Crystal record: MgGaP2C2 (Pmm2)

This crystal was modelled from MgAlB2C2 (Pmm2; itself made from MgB2 by substitution) by replacing Al by In, then replacing B by P, then replacing In by Ga.

How was it computed?
Structure relaxed by PBEsol in the program VASP. Relaxed separately: the machine-learned potential PET-OMAD-S.

Computing times, on virtual CPUs of a shared server
Method | k-points | One run
PBEsol (VASP) | 15×7×6 | 98 s on 1 CPU
r2SCAN (VASP) | 15×7×6 | 3 min on 6 CPUs
PET-OMAD-S | n/a | under 1 s on 1 CPU
One run is the wall time to compute the 6-atom cell from scratch, at fixed geometry with those k-points, plus any analysis of its bands, orbitals and charges, which differs between methods.

An atom moved by 1.3 Å as the cell relaxed, so its bonds may not be those that it was built with. The cell's proportions changed by 53% as it relaxed. A machine-learned potential finds that this structure, once disturbed, distorts and gains at least 80 meV per atom. The density of states is a broadened average over interpolated bands, and can be 20% or more from the value at the Fermi level itself. In a related crystal, the density of states at E_F still moved on a denser k-mesh. The formation energy's elemental references include diamond-cubic C and orthorhombic P.

What does the calculation predict?
Property | Method and value
Formation energy (eV/atom) | PBEsol gives 0.234, PET-OMAD-S gives 0.201
Volume per atom (Å³) | PBEsol gives 17.03, PET-OMAD-S gives 16.88
Density of states at E_F (states/eV per atom) | PBEsol gives 0.28

It has no band gap in PBEsol, and the states at the Fermi level are mainly P p, Ga p and C p.

What is known of its stability?
At 0 K, PET-OMAD-S finds it unstable, with imaginary vibration at the zone centre (down to 63i cm⁻¹). In PBEsol it is unstable against its elements.

Where are the atoms?
The crystal is orthorhombic (Pmm2). Its primitive cell in JSON:
{"lattice_angstrom": [[2.5802, 0.0, 0.0], [0.0, 4.4093, 0.0], [0.0, 0.0, 8.9821]], "species": ["P", "P", "C", "C", "Mg", "Ga"], "fractional": [[0.5, 0.5, 0.8174], [0.0, 0.5, 0.3404], [0.5, 0.5, 0.6152], [0.0, 0.5, 0.5431], [0.5, 0.0, 0.9573], [0.0, 0.0, 0.2265]]}